Relaxed structures: Al3PO7

In Al3PO7, every Al atom was replaced by Ga or In. Each began in the structure of Al3PO7, and the atoms and the lattice relaxed within its symmetry.

Al3PO7 (R3m), relaxed in AM05 (VASP):
{"group": "R3m", "cell": {"a": 7.727, "c": 6.534}, "sites": [["Al", "9b", 0.0788, 0.5394, 0.6663], ["O", "3a", 0, 0, 0.8268], ["O", "9b", 0.2064, 0.4127, 0.772], ["O", "9b", 0.218, 0.109, 0.5214], ["P", "3a", 0, 0, 0.5829]]}

Al3PO7 (R3m), relaxed in r2SCAN+rVV10 (our DFT code):
{"group": "R3m", "cell": {"a": 7.685, "c": 6.5}, "sites": [["Al", "9b", 0.0789, 0.5394, 0.6661], ["O", "3a", 0, 0, 0.8268], ["O", "9b", 0.2061, 0.4123, 0.7718], ["O", "9b", 0.2182, 0.1091, 0.5217], ["P", "3a", 0, 0, 0.5832]]}

Al3PO7 (R3m), relaxed in LDA (CP2K):
{"group": "R3m", "cell": {"a": 7.64, "c": 6.471}, "sites": [["Al", "9b", 0.0791, 0.5395, 0.6649], ["O", "3a", 0, 0, 0.8284], ["O", "9b", 0.2063, 0.4125, 0.7713], ["O", "9b", 0.2199, 0.1099, 0.523], ["P", "3a", 0, 0, 0.5826]]}

Ga3PO7 (R3m), relaxed in AM05 (VASP):
{"group": "R3m", "cell": {"a": 7.935, "c": 6.752}, "sites": [["Ga", "9b", 0.0736, 0.5368, 0.6643], ["O", "3a", 0, 0, 0.8214], ["O", "9b", 0.207, 0.414, 0.7691], ["O", "9b", 0.2138, 0.1069, 0.527], ["P", "3a", 0, 0, 0.5861]]}

Ga3PO7 (R3m), relaxed in r2SCAN+rVV10 (our DFT code):
{"group": "R3m", "cell": {"a": 7.878, "c": 6.731}, "sites": [["Ga", "9b", 0.0733, 0.5367, 0.6634], ["O", "3a", 0, 0, 0.8215], ["O", "9b", 0.2069, 0.4137, 0.7687], ["O", "9b", 0.2144, 0.1072, 0.5279], ["P", "3a", 0, 0, 0.5872]]}

Ga3PO7 (R3m), relaxed in LDA (CP2K):
{"group": "R3m", "cell": {"a": 7.859, "c": 6.726}, "sites": [["Ga", "9b", 0.0727, 0.5364, 0.6624], ["O", "3a", 0, 0, 0.8227], ["O", "9b", 0.2068, 0.4136, 0.7675], ["O", "9b", 0.2155, 0.1077, 0.5297], ["P", "3a", 0, 0, 0.5872]]}

In3PO7 (R3m), relaxed in PBEsol (our DFT code):
{"group": "R3m", "cell": {"a": 8.445, "c": 7.426}, "sites": [["In", "9b", 0.0632, 0.5316, 0.6594], ["O", "3a", 0, 0, 0.8106], ["O", "9b", 0.2023, 0.1011, 0.5373], ["O", "9b", 0.2085, 0.4171, 0.764], ["P", "3a", 0, 0, 0.5961]]}

In3PO7 (R3m), relaxed in AM05 (VASP):
{"group": "R3m", "cell": {"a": 8.503, "c": 7.399}, "sites": [["In", "9b", 0.0648, 0.5324, 0.6606], ["O", "3a", 0, 0, 0.81], ["O", "9b", 0.2007, 0.1003, 0.5355], ["O", "9b", 0.2088, 0.4175, 0.7654], ["P", "3a", 0, 0, 0.5945]]}

In3PO7 (R3m), relaxed in r2SCAN+rVV10 (our DFT code):
{"group": "R3m", "cell": {"a": 8.38, "c": 7.455}, "sites": [["In", "9b", 0.0616, 0.5308, 0.6584], ["O", "3a", 0, 0, 0.8099], ["O", "9b", 0.2026, 0.1013, 0.5383], ["O", "9b", 0.2087, 0.4174, 0.7636], ["P", "3a", 0, 0, 0.5981]]}

In3PO7 (R3m), relaxed in LDA (CP2K):
{"group": "R3m", "cell": {"a": 8.339, "c": 7.447}, "sites": [["In", "9b", 0.0602, 0.5301, 0.6579], ["O", "3a", 0, 0, 0.8115], ["O", "9b", 0.2041, 0.102, 0.54], ["O", "9b", 0.208, 0.416, 0.7615], ["P", "3a", 0, 0, 0.5989]]}

Ga3PO7 (R3m), held on the lattice of Al3PO7, relaxed in r2SCAN (our DFT code):
{"group": "R3m", "cell": {"a": 7.7, "c": 6.509}, "sites": [["Ga", "9b", 0.0741, 0.5371, 0.6613], ["O", "3a", 0, 0, 0.8262], ["O", "9b", 0.2052, 0.4104, 0.7649], ["O", "9b", 0.2182, 0.1091, 0.5319], ["P", "3a", 0, 0, 0.588]]}

Ga3PO7 (R3m), held on the lattice of Al3PO7, relaxed in PBEsol (our DFT code):
{"group": "R3m", "cell": {"a": 7.714, "c": 6.531}, "sites": [["Ga", "9b", 0.0736, 0.5368, 0.6608], ["O", "3a", 0, 0, 0.827], ["O", "9b", 0.205, 0.41, 0.7639], ["O", "9b", 0.2195, 0.1097, 0.5333], ["P", "3a", 0, 0, 0.588]]}

Ga3PO7 (R3m), held on the lattice of Al3PO7, relaxed in AM05 (VASP):
{"group": "R3m", "cell": {"a": 7.727, "c": 6.534}, "sites": [["Ga", "9b", 0.0737, 0.5369, 0.6615], ["O", "3a", 0, 0, 0.8265], ["O", "9b", 0.2052, 0.4104, 0.7647], ["O", "9b", 0.2186, 0.1093, 0.532], ["P", "3a", 0, 0, 0.5877]]}

Ga3PO7 (R3m), held on the lattice of Al3PO7, relaxed in r2SCAN+rVV10 (our DFT code):
{"group": "R3m", "cell": {"a": 7.685, "c": 6.5}, "sites": [["Ga", "9b", 0.074, 0.537, 0.661], ["O", "3a", 0, 0, 0.8266], ["O", "9b", 0.205, 0.4101, 0.7644], ["O", "9b", 0.2188, 0.1094, 0.5326], ["P", "3a", 0, 0, 0.5883]]}

Ga3PO7 (R3m), held on the lattice of Al3PO7, relaxed in LDA (CP2K):
{"group": "R3m", "cell": {"a": 7.64, "c": 6.471}, "sites": [["Ga", "9b", 0.0728, 0.5364, 0.66], ["O", "3a", 0, 0, 0.828], ["O", "9b", 0.2045, 0.4091, 0.7621], ["O", "9b", 0.2205, 0.1103, 0.5353], ["P", "3a", 0, 0, 0.5887]]}
